Relaxed structures: KEuPdO3

Films of KEuPdO3 with (100) faces were cut to different thicknesses. Each has the bulk's composition, and bare surfaces. The in-plane lattice was held at the bulk's, and all atoms relaxed.

KEuPdO3 (C2/m), spin-polarized, relaxed in PBEsol:
{"group": "C2/m", "cell": {"a": 13.003, "b": 3.901, "c": 7.313, "beta": 104.54}, "sites": [["Eu", "4i", 0.1515, 0, 0.5764], ["K", "4i", 0.1436, 0, 0.0635], ["O", "4i", 0.0062, 0, 0.3076], ["O", "4i", 0.1526, 0.5, 0.7771], ["O", "4i", 0.1673, 0.5, 0.3664], ["Pd", "4i", 0.0059, 0.5, 0.2794]]}

The (100) surface of KEuPdO3 (C2/m), 6.3 Å film, spin-polarized, relaxed in PBEsol:
12
Lattice="7.3129 0 0 0 3.9006 0 0 0 17.2126" pbc="T T F"
O 3.813 0 6.599
O 6.764 0 6.599
K 1.632 1.95 6.685
Eu 5.288 1.95 6.738
Pd 3.647 0 8.606
Pd 6.93 0 8.606
O 3.891 1.95 8.606
O 6.686 1.95 8.606
K 1.632 1.95 10.527
Eu 5.288 1.95 10.475
O 3.813 0 10.613
O 6.764 0 10.613

The (100) surface of KEuPdO3 (C2/m), 12.6 Å film, spin-polarized, relaxed in PBEsol:
24
Lattice="7.3129 0 0 0 3.9006 0 0 0 23.5059" pbc="T T F"
O 3.845 0 6.561
O 6.787 0 6.66
K 1.643 1.95 6.683
Eu 5.305 1.95 6.75
O 3.837 1.95 8.538
Pd 3.653 0 8.562
O 6.665 1.95 8.639
Pd 6.915 0 8.658
K 1.628 1.95 10.393
Eu 5.212 1.95 10.527
O 3.753 0 10.566
O 6.802 0 10.695
O 5.407 1.95 12.811
O 1.143 1.95 12.939
Eu 6.997 0 12.978
K 3.268 0 13.113
Pd 5.294 1.95 14.848
O 5.543 0 14.867
Pd 1.243 1.95 14.944
O 1.059 0 14.968
K 3.253 0 16.822
Eu 6.904 0 16.756
O 5.422 1.95 16.846
O 1.051 1.95 16.945

The (100) surface of KEuPdO3 (C2/m), 18.9 Å film, spin-polarized, relaxed in PBEsol:
36
Lattice="7.3129 0 0 0 3.9006 0 0 0 29.7991" pbc="T T F"
O 3.845 0 6.561
O 6.787 0 6.663
K 1.641 1.95 6.685
Eu 5.304 1.95 6.751
O 3.834 1.95 8.536
Pd 3.648 0 8.562
O 6.667 1.95 8.639
Pd 6.917 0 8.661
K 1.623 1.95 10.409
Eu 5.21 1.95 10.525
O 3.746 0 10.566
O 6.803 0 10.698
O 5.405 1.95 12.797
Eu 6.983 0 12.989
O 1.131 1.95 12.976
K 3.254 0 13.11
O 5.493 0 14.824
Pd 5.3 1.95 14.828
O 1.035 0 14.976
Pd 1.228 1.95 14.971
K 3.274 0 16.689
Eu 6.858 0 16.81
O 5.397 1.95 16.823
O 1.123 1.95 17.002
O 7.038 0 19.101
O 2.782 0 19.233
Eu 1.318 1.95 19.274
K 4.905 1.95 19.39
Pd 6.924 0 21.138
Pd 2.88 0 21.237
O 7.174 1.95 21.16
O 2.694 1.95 21.263
Eu 1.223 1.95 23.048
O 7.054 0 23.136
K 4.887 1.95 23.114
O 2.682 0 23.238
